Tb3Gd2Pt3 (P63/mcm)

The starting structure is that of Tb5Pt3 (P63/mcm), with the Tb on one of its sites replaced by Gd.

VASP relaxed the atoms and the lattice in PBE+U, with PBE PAW potentials (Gd, Tb_3, Pt), a 520 eV cutoff, Gaussian smearing of 0.1 eV, U = 6 eV on Gd f and 4×4×4 k-points along the computed cell's own vectors. The spins are collinear and spin–orbit coupling is left out, so no moment has an orbital part. An atom's moment is the part within a sphere round it, so the atoms' moments needn't add up to the cell's. In a test, a search of spin orders like the one below ended with antiparallel spins for three in four known antiferromagnets, and with parallel ones for seven in eight ferromagnets.

Computing times, on virtual CPUs of a shared server
Method | k-points | Work | Runs | Total CPU time
PBE+U (VASP) | 4×4×4 | 1 cell of 16 atoms, relaxed | 6 | 8.3 h
A total includes any relaxation, mostly from another method's geometry, and further runs for band edges, spin states, other properties or references, whose cells and meshes can differ.

A machine-learned potential finds that the relaxed structure, once disturbed, distorts and gains about 7 meV per atom or more. The 4f electrons of Tb are frozen in the core, as in Tb³⁺, so no computed moment includes theirs. By Hund's rules the free ion has 9 μB, from spin and orbit together, and a crystal's field can lower that. The PBE+U formation energy is against the pure elements, each relaxed by the same method, and has no fitted corrections. In a test on known compounds, such values lay typically 0.05 eV per atom from measured enthalpies, and over 0.18 in one case of ten. It doesn't show whether the crystal is stable against other compounds.

The crystal is hexagonal, P63/mcm (No. 193), with a = 8.499 Å, c = 6.294 Å. These and the sites are of the conventional cell, and the computed one has 16 atoms.

Element | Site | Position | Spin moment in PBE+U, without the 4f electrons of Tb (μB)
Gd | 4d | 1/3, 2/3, 0 | 6.96
Tb | 6g | 0, 0.2459, 3/4 | 0.02
Pt | 6g | 0, 0.3917, 1/4 | −0.01

Net spin moment of the 16-atom cell, without the 4f electrons of Tb: PBE+U gives 29.38 μB
Formation energy: PBE+U gives −0.937 eV/atom
Volume: PBE+U gives 24.61 Å³ per atom

In PBE+U the state given has parallel spins, and no gap or one of under 0.1 eV. Its spins started with sizes of 7 μB on Gd. The crystal was first relaxed from a start with parallel spins, and two other patterns of signs were then tried at that geometry. The first state is the one given. The nearest other had antiparallel spins that cancel, and lay within 1 meV per atom of Gd of it, above or below. So small a difference leaves the true order open. The relaxation kept the symmetry of the atoms and their starting spins. Any distortions of under 0.02 Å were then averaged out.